Relaxed structures: CoNi2In3

In CoNi2In3, every Ni atom was replaced by Cu, Ir or Pt. Each began in the structure of CoNi2In3, and the atoms and the lattice relaxed within its symmetry.

CoNi2In3 (P-3m1), spin-polarized, relaxed in PBEsol (VASP):
{"group": "P-3m1", "cell": {"a": 4.373, "c": 5.37}, "sites": [["Co", "1a", 0, 0, 0], ["In", "1b", 0, 0, 0.5], ["In", "2d", "1/3", "2/3", 0.1688], ["Ni", "2d", "1/3", "2/3", 0.6748]]}

CoNi2In3 (P-3m1), spin-polarized, relaxed in rVV10 (our DFT code):
{"group": "P-3m1", "cell": {"a": 4.474, "c": 5.489}, "sites": [["Co", "1a", 0, 0, 0], ["In", "1b", 0, 0, 0.5], ["In", "2d", "1/3", "2/3", 0.1699], ["Ni", "2d", "1/3", "2/3", 0.6765]]}

CoCu2In3 (P-3m1), relaxed in rVV10 (our DFT code):
{"group": "P-3m1", "cell": {"a": 4.544, "c": 5.636}, "sites": [["Co", "1a", 0, 0, 0], ["Cu", "2d", "1/3", "2/3", 0.6798], ["In", "1b", 0, 0, 0.5], ["In", "2d", "1/3", "2/3", 0.164]]}

CoCu2In3 (P-3m1), relaxed in r2SCAN (our DFT code):
{"group": "P-3m1", "cell": {"a": 4.457, "c": 5.537}, "sites": [["Co", "1a", 0, 0, 0], ["Cu", "2d", "1/3", "2/3", 0.6808], ["In", "1b", 0, 0, 0.5], ["In", "2d", "1/3", "2/3", 0.1642]]}

CoIr2In3 (P-3m1), spin-polarized, relaxed in rVV10 (our DFT code):
{"group": "P-3m1", "cell": {"a": 4.591, "c": 5.643}, "sites": [["Co", "1a", 0, 0, 0], ["In", "1b", 0, 0, 0.5], ["In", "2d", "1/3", "2/3", 0.1608], ["Ir", "2d", "1/3", "2/3", 0.6693]]}

CoIr2In3 (P-3m1), spin-polarized, relaxed in r2SCAN (our DFT code) (doubtful):
{"group": "P-3m1", "cell": {"a": 4.529, "c": 5.579}, "sites": [["Co", "1a", 0, 0, 0], ["In", "1b", 0, 0, 0.5], ["In", "2d", "1/3", "2/3", 0.1631], ["Ir", "2d", "1/3", "2/3", 0.6704]]}

CoPt2In3 (P-3m1), spin-polarized, relaxed in rVV10 (our DFT code):
{"group": "P-3m1", "cell": {"a": 4.655, "c": 5.79}, "sites": [["Co", "1a", 0, 0, 0], ["In", "1b", 0, 0, 0.5], ["In", "2d", "1/3", "2/3", 0.1758], ["Pt", "2d", "1/3", "2/3", 0.6983]]}

CoPt2In3 (P-3m1), spin-polarized, relaxed in r2SCAN (our DFT code) (doubtful):
{"group": "P-3m1", "cell": {"a": 4.597, "c": 5.698}, "sites": [["Co", "1a", 0, 0, 0], ["In", "1b", 0, 0, 0.5], ["In", "2d", "1/3", "2/3", 0.1798], ["Pt", "2d", "1/3", "2/3", 0.7006]]}

CoIr2In3 (P-3m1), held on the lattice of CoNi2In3, spin-polarized, relaxed in PBEsol (VASP):
{"group": "P-3m1", "cell": {"a": 4.373, "c": 5.37}, "sites": [["Co", "1a", 0, 0, 0], ["In", "1b", 0, 0, 0.5], ["In", "2d", "1/3", "2/3", 0.1575], ["Ir", "2d", "1/3", "2/3", 0.6651]]}

CoIr2In3 (P-3m1), held on the lattice of CoNi2In3, spin-polarized, relaxed in rVV10 (our DFT code):
{"group": "P-3m1", "cell": {"a": 4.474, "c": 5.489}, "sites": [["Co", "1a", 0, 0, 0], ["In", "1b", 0, 0, 0.5], ["In", "2d", "1/3", "2/3", 0.1585], ["Ir", "2d", "1/3", "2/3", 0.6666]]}

CoIr2In3 (P-3m1), held on the lattice of CoNi2In3, spin-polarized, relaxed in r2SCAN (our DFT code) (doubtful):
{"group": "P-3m1", "cell": {"a": 4.431, "c": 5.404}, "sites": [["Co", "1a", 0, 0, 0], ["In", "1b", 0, 0, 0.5], ["In", "2d", "1/3", "2/3", 0.1611], ["Ir", "2d", "1/3", "2/3", 0.668]]}
